Relaxed structures: Hg8SeTe7

The amount of Al in Hg8SeTe7 was varied, by putting it in place of one Hg atom (site 1 of 6) in cells of 32 and 16 atoms. In each cell the atoms and the lattice relaxed.

Hg8SeTe7 (Pmm2), relaxed in LDA (SIESTA):
{"group": "Pmm2", "cell": {"a": 4.544, "b": 9.092, "c": 12.781}, "sites": [["Hg", "1a", 0, 0, 0.0043], ["Hg", "1a", 0, 0, 0.5004], ["Hg", "1b", 0, 0.5, 0.0003], ["Hg", "1b", 0, 0.5, 0.4874], ["Hg", "2h", 0.5, 0.2501, 0.7478], ["Hg", "2h", 0.5, 0.2594, 0.2563], ["Se", "1d", 0.5, 0.5, 0.3753], ["Te", "1c", 0.5, 0, 0.3745], ["Te", "1c", 0.5, 0, 0.8754], ["Te", "1d", 0.5, 0.5, 0.8744], ["Te", "2g", 0, 0.2529, 0.1293], ["Te", "2g", 0, 0.2545, 0.6206]]}

Al substituting for Hg (site 1 of 6) in Hg8SeTe7 (Pmm2), 6.25% Al, relaxed in r2SCAN (VASP):
32
Lattice="-9.2503 0 0 0 9.272 0 4.6252 0 -12.9807" pbc="T T T"
Al -4.625 0 -12.954
Hg 0 4.636 -12.943
Hg 0 0 -12.783
Te -4.625 2.218 -11.457
Te -4.625 7.054 -11.457
Te 0 2.368 -11.261
Te 0 6.904 -11.261
Hg -2.349 2.362 -9.653
Hg 2.349 2.362 -9.653
Hg -2.349 6.91 -9.653
Hg 2.349 6.91 -9.653
Se -2.395 4.636 -8.18
Se 2.395 4.636 -8.18
Te -2.33 0 -8.085
Te 2.33 0 -8.085
Hg 0 4.636 -6.878
Hg -4.625 4.636 -6.579
Hg -4.625 0 -6.42
Hg 0 0 -6.437
Te 0 2.406 -4.979
Te 0 6.866 -4.979
Te -4.625 2.336 -4.828
Te -4.625 6.936 -4.828
Hg -7.006 2.299 -3.274
Hg -2.244 2.299 -3.274
Hg -7.006 6.973 -3.274
Hg -2.244 6.973 -3.274
Te -6.899 4.636 -1.641
Te -2.351 4.636 -1.641
Te -7.053 0 -1.486
Te -2.197 0 -1.486
Hg 0 4.636 -0.137

Al substituting for Hg (site 1 of 6) in Hg8SeTe7 (Pmm2), 6.25% Al, relaxed in PBEsol (VASP):
32
Lattice="-9.1861 0 0 0 9.1847 0 4.593 0 -12.8365" pbc="T T T"
Al -4.593 0 -12.803
Hg 0 4.592 -12.809
Hg 0 0 -12.675
Te -4.593 2.215 -11.306
Te -4.593 6.969 -11.306
Te 0 2.343 -11.141
Te 0 6.842 -11.141
Hg -2.324 2.347 -9.552
Hg 2.324 2.347 -9.552
Hg -2.324 6.838 -9.552
Hg 2.324 6.838 -9.552
Se -2.363 4.592 -8.074
Se 2.363 4.592 -8.074
Te -2.316 0 -8.001
Te 2.316 0 -8.001
Hg 0 4.592 -6.748
Hg -4.593 4.592 -6.525
Hg -4.593 0 -6.355
Hg 0 0 -6.398
Te 0 2.37 -4.913
Te 0 6.815 -4.913
Te -4.593 2.319 -4.78
Te -4.593 6.866 -4.78
Hg -6.948 2.282 -3.238
Hg -2.238 2.282 -3.238
Hg -6.948 6.903 -3.238
Hg -2.238 6.903 -3.238
Te -6.856 4.592 -1.622
Te -2.33 4.592 -1.622
Te -6.991 0 -1.482
Te -2.195 0 -1.482
Hg 0 4.592 -0.113

Al substituting for Hg (site 1 of 6) in Hg8SeTe7 (Pmm2), 6.25% Al, relaxed in LDA (SIESTA):
32
Lattice="-9.0883 0 0 0 9.1049 0 4.5441 0 -12.7279" pbc="T T T"
Al -4.544 0 -12.696
Hg 0 4.552 -12.722
Hg 0 0 -12.592
Te -4.544 2.21 -11.183
Te -4.544 6.895 -11.183
Te 0 2.32 -11.062
Te 0 6.785 -11.062
Hg -2.293 2.324 -9.47
Hg 2.293 2.324 -9.47
Hg -2.293 6.781 -9.47
Hg 2.293 6.781 -9.47
Se -2.351 4.552 -8.012
Se 2.351 4.552 -8.012
Te -2.288 0 -7.927
Te 2.288 0 -7.927
Hg 0 4.552 -6.723
Hg -4.544 4.552 -6.459
Hg -4.544 0 -6.294
Hg 0 0 -6.328
Te 0 2.368 -4.886
Te 0 6.737 -4.886
Te -4.544 2.303 -4.743
Te -4.544 6.802 -4.743
Hg -6.879 2.267 -3.204
Hg -2.209 2.267 -3.204
Hg -6.879 6.838 -3.204
Hg -2.209 6.838 -3.204
Te -6.803 4.552 -1.602
Te -2.286 4.552 -1.602
Te -6.901 0 -1.493
Te -2.188 0 -1.493
Hg 0 4.552 -0.049

Al substituting for Hg (site 1 of 6) in Hg8SeTe7 (Pmm2), 12.5% Al, relaxed in r2SCAN (VASP):
16
Lattice="-4.6156 0 0 0 -9.1907 0 0 0 13.0796" pbc="T T T"
Al 0 0 0.081
Te 0 -7.002 1.579
Te 0 -2.189 1.579
Hg -2.308 -6.869 3.351
Hg -2.308 -2.322 3.351
Se -2.308 -4.595 4.796
Te -2.308 0 4.951
Hg 0 -4.595 6.282
Hg 0 0 6.614
Te 0 -6.838 8.16
Te 0 -2.352 8.16
Hg -2.308 -6.887 9.78
Hg -2.308 -2.304 9.78
Te -2.308 -4.595 11.457
Te -2.308 0 11.666
Hg 0 -4.595 13.051

Al substituting for Hg (site 1 of 6) in Hg8SeTe7 (Pmm2), 12.5% Al, relaxed in PBEsol (VASP):
16
Lattice="-4.5837 0 0 0 -9.1145 0 0 0 12.9235" pbc="T T T"
Al 0 0 0.071
Te 0 -6.926 1.575
Te 0 -2.189 1.575
Hg -2.292 -6.805 3.307
Hg -2.292 -2.309 3.307
Se -2.292 -4.557 4.757
Te -2.292 0 4.887
Hg 0 -4.557 6.223
Hg 0 0 6.523
Te 0 -6.783 8.06
Te 0 -2.331 8.06
Hg -2.292 -6.835 9.666
Hg -2.292 -2.28 9.666
Te -2.292 -4.557 11.317
Te -2.292 0 11.497
Hg 0 -4.557 12.897

Al substituting for Hg (site 1 of 6) in Hg8SeTe7 (Pmm2), 12.5% Al, relaxed in LDA (SIESTA):
16
Lattice="-4.5696 0 0 0 -9.0543 0 0 0 12.6923" pbc="T T T"
Al 0 0 0.035
Te 0 -6.869 1.568
Te 0 -2.186 1.568
Hg -2.285 -6.771 3.236
Hg -2.285 -2.283 3.236
Se -2.285 -4.527 4.668
Te -2.285 0 4.819
Hg 0 -4.527 6.087
Hg 0 0 6.422
Te 0 -6.72 7.912
Te 0 -2.334 7.912
Hg -2.285 -6.793 9.505
Hg -2.285 -2.261 9.505
Te -2.285 -4.527 11.122
Te -2.285 0 11.259
Hg 0 -4.527 12.686
